Relaxed structures: Ti3Nb4N7

In Ti3Nb4N7 at 6 GPa, every Ti atom was replaced by Si, Cr, Zr or Hf. Each began in the structure of Ti3Nb4N7, and the atoms and the lattice relaxed at 6 GPa within its symmetry.

Si3Nb4N7 (R-3m), at 6 GPa, relaxed in r2SCAN (VASP):
{"group": "R-3m", "cell": {"a": 2.881, "c": 56.391}, "sites": [["N", "3a", 0, 0, 0], ["N", "6c", 0, 0, 0.1484], ["N", "6c", 0, 0, 0.2829], ["N", "6c", 0, 0, 0.4427], ["Nb", "6c", 0, 0, 0.0748], ["Nb", "6c", 0, 0, 0.3581], ["Si", "3b", 0, 0, 0.5], ["Si", "6c", 0, 0, 0.2111]]}

Si3Nb4N7 (R-3m), at 6 GPa, relaxed in PBEsol (VASP):
{"group": "R-3m", "cell": {"a": 2.888, "c": 55.182}, "sites": [["N", "3a", 0, 0, 0], ["N", "6c", 0, 0, 0.1479], ["N", "6c", 0, 0, 0.2828], ["N", "6c", 0, 0, 0.4415], ["Nb", "6c", 0, 0, 0.0748], ["Nb", "6c", 0, 0, 0.3581], ["Si", "3b", 0, 0, 0.5], ["Si", "6c", 0, 0, 0.2113]]}

Cr3Nb4N7 (R-3m), at 6 GPa, spin-polarized, relaxed in r2SCAN (VASP):
{"group": "R-3m", "cell": {"a": 3.023, "c": 52.437}, "sites": [["Cr", "3b", 0, 0, 0.5], ["Cr", "6c", 0, 0, 0.2116], ["N", "3a", 0, 0, 0], ["N", "6c", 0, 0, 0.1439], ["N", "6c", 0, 0, 0.2835], ["N", "6c", 0, 0, 0.433], ["Nb", "6c", 0, 0, 0.0747], ["Nb", "6c", 0, 0, 0.3585]]}

Cr3Nb4N7 (R-3m), at 6 GPa, spin-polarized, relaxed in PBEsol (VASP):
{"group": "R-3m", "cell": {"a": 3.009, "c": 50.711}, "sites": [["Cr", "3b", 0, 0, 0.5], ["Cr", "6c", 0, 0, 0.2115], ["N", "3a", 0, 0, 0], ["N", "6c", 0, 0, 0.1446], ["N", "6c", 0, 0, 0.2819], ["N", "6c", 0, 0, 0.4352], ["Nb", "6c", 0, 0, 0.0769], ["Nb", "6c", 0, 0, 0.3591]]}

Zr3Nb4N7 (R-3m), at 6 GPa, relaxed in r2SCAN (VASP):
{"group": "R-3m", "cell": {"a": 3.162, "c": 53.669}, "sites": [["N", "3a", 0, 0, 0], ["N", "6c", 0, 0, 0.1416], ["N", "6c", 0, 0, 0.2878], ["N", "6c", 0, 0, 0.4255], ["Nb", "6c", 0, 0, 0.0692], ["Nb", "6c", 0, 0, 0.356], ["Zr", "3b", 0, 0, 0.5], ["Zr", "6c", 0, 0, 0.2165]]}

Zr3Nb4N7 (R-3m), at 6 GPa, relaxed in PBEsol (VASP):
{"group": "R-3m", "cell": {"a": 3.137, "c": 53.335}, "sites": [["N", "3a", 0, 0, 0], ["N", "6c", 0, 0, 0.1416], ["N", "6c", 0, 0, 0.2877], ["N", "6c", 0, 0, 0.4253], ["Nb", "6c", 0, 0, 0.0691], ["Nb", "6c", 0, 0, 0.3562], ["Zr", "3b", 0, 0, 0.5], ["Zr", "6c", 0, 0, 0.2165]]}

Hf3Nb4N7 (R-3m), at 6 GPa, relaxed in r2SCAN (VASP):
{"group": "R-3m", "cell": {"a": 3.138, "c": 53.438}, "sites": [["Hf", "3b", 0, 0, 0.5], ["Hf", "6c", 0, 0, 0.2158], ["N", "3a", 0, 0, 0], ["N", "6c", 0, 0, 0.142], ["N", "6c", 0, 0, 0.2872], ["N", "6c", 0, 0, 0.4277], ["Nb", "6c", 0, 0, 0.0702], ["Nb", "6c", 0, 0, 0.3561]]}

Hf3Nb4N7 (R-3m), at 6 GPa, relaxed in PBEsol (VASP):
{"group": "R-3m", "cell": {"a": 3.118, "c": 53.093}, "sites": [["Hf", "3b", 0, 0, 0.5], ["Hf", "6c", 0, 0, 0.2159], ["N", "3a", 0, 0, 0], ["N", "6c", 0, 0, 0.142], ["N", "6c", 0, 0, 0.2872], ["N", "6c", 0, 0, 0.4271], ["Nb", "6c", 0, 0, 0.0699], ["Nb", "6c", 0, 0, 0.3563]]}
